LiAlSe2 (Aem2)

LiAlSe2 was modelled from CuAlSe2 (I-42d) by replacing Cu by Li, then rearranging the Al and Li atoms into a pattern of space group Aem2.

Method
VASP relaxed the cell in HSE06, with PBE PAW potentials (Li_sv, Al, Se), a 520 eV cutoff, Gaussian smearing of 0.02 eV, 25% exact exchange screened at 0.2 1/Å, and energies, forces and stresses corrected to twice the k-points along each axis by r2SCAN's change. A copy was also relaxed with r2SCAN (VASP).

Computing times, on virtual CPUs of a shared Intel Xeon server
Method | k-points | One run
HSE06 (VASP) | 2×2×2 | 6.8 min on 6 CPUs
r2SCAN (VASP) | 4×4×3 | 5.9 min on 2 CPUs
SCAN (VASP) | 4×4×3 | 2.7 min on 2 CPUs
TASK (VASP) | 4×4×3 | 6.9 min on 2 CPUs
DSH (VASP) | 2×2×2 | 5.1 min on 4 CPUs
One run is the wall time to compute the 16-atom cell from scratch, at fixed geometry with those k-points, plus any analysis of its bands, orbitals and charges, which differs between methods. One run of DSH (VASP) leaves out the run for its permittivity. Semilocal runs correct the energies, forces and stresses of HSE06 (VASP) for a coarse k-mesh, and a single run's time leaves them out.

Optical values are for the mean permittivity over polarisations, from direct transitions, broadened by 0.1 eV or more, and lack excitons, local fields and phonons. They have a k-mesh of their own (6×6×4), which can leave them a few per cent off. For HSE06 they come from its own bands, often on a coarser mesh. The onset of absorption is not the band gap. In tests on known crystals, it was typically 23% too low in PBEsol and 8% too low in r2SCAN, but 9% too high with the hybrid HSE06. The HSE06 k-mesh is coarse, which can put its gap about 0.1 eV off.

Structure
data_LiAlSe2
_symmetry_space_group_name_H-M 'Aem2'
_symmetry_Int_Tables_number 39
_cell_length_a 8.341
_cell_length_b 8.06
_cell_length_c 11.075
_cell_angle_alpha 90
_cell_angle_beta 90
_cell_angle_gamma 90
loop_
_atom_site_label
_atom_site_fract_x
_atom_site_fract_y
_atom_site_fract_z
Al1 0.2483 0.25 0.25
Al2 0 0 0.4887
Li1 0.5 0 0.0089
Li2 0.73 0.25 0.247
Se1 0.0034 0.25 0.1196
Se2 0.476 0.25 0.1343
Se3 0.2387 0.0082 0.3758

Properties
Property | Method and value
Band gap (eV) | HSE06 gives 2.67, r2SCAN gives 2.20
Formation energy (eV/atom) | HSE06 gives −1.194, r2SCAN gives −1.226
Volume per atom (Å³) | HSE06 gives 23.27, r2SCAN gives 23.24
Onset of strong absorption (10 per μm), in eV | HSE06 gives 4.51, r2SCAN gives 4.07

In HSE06 the gap is nearly direct in this ordered cell; the valence edge is mainly Se p; the conduction edge is mainly Al s and Se s.

Experiment
A sample of this composition has been made, with a cell that fits Pna21 (Jomaa, 2023).

Stability
At 0 K, PBEsol in the program VASP finds no imaginary vibration at the zone centre. In HSE06 another ordering, of space group Fdd2, lies 53 meV/atom lower.